Relaxed structures: BaCd2Sb2

Films of BaCd2Sb2 with (10-11) faces were cut to different thicknesses. Each has the bulk's composition, and bare surfaces. Indices refer to the conventional cell of the ordered crystal (P-3m1). The in-plane lattice was held at the bulk's, and all atoms relaxed.

The (10-11) surface of BaCd2Sb2 (P-3m1), 3.7 Å film, relaxed in PBE (GPAW):
5
Lattice="4.8555 0 0 -2.4278 9.1634 0 0 0 15.2407" pbc="T T F"
Cd 0 7.32 7.017
Sb 0 4.419 7.458
Ba 2.428 1.937 7.62
Sb 2.428 8.618 7.783
Cd 2.428 5.718 8.224

The (10-11) surface of BaCd2Sb2 (P-3m1), 7.5 Å film, relaxed in PBE (GPAW):
10
Lattice="4.8555 0 0 -2.4278 9.1634 0 0 0 18.9787" pbc="T T F"
Sb 2.428 8.601 7.176
Cd 0 7.14 7.258
Ba 2.428 1.901 7.588
Sb 0 4.408 7.877
Cd 2.428 5.645 8.998
Cd 0 0.166 9.98
Sb 2.428 1.403 11.102
Ba 0 3.91 11.39
Cd 0 7.834 11.721
Sb 2.428 6.374 11.802

The (10-11) surface of BaCd2Sb2 (P-3m1), 11.2 Å film, relaxed in PBE (GPAW):
15
Lattice="4.8555 0 0 -2.4278 9.1634 0 0 0 22.7168" pbc="T T F"
Cd 0 7.148 7.239
Sb 2.428 8.604 7.276
Ba 2.428 1.874 7.654
Sb 0 4.4 7.769
Cd 2.428 5.616 8.874
Cd 2.428 9.064 10.165
Sb 2.428 1.297 11.068
Ba 0 3.874 11.358
Sb 2.428 6.451 11.649
Cd 0 7.848 12.551
Cd 2.428 2.132 13.843
Sb 0 3.348 14.948
Ba 2.428 5.874 15.062
Sb 0 8.307 15.441
Cd 0 0.6 15.478
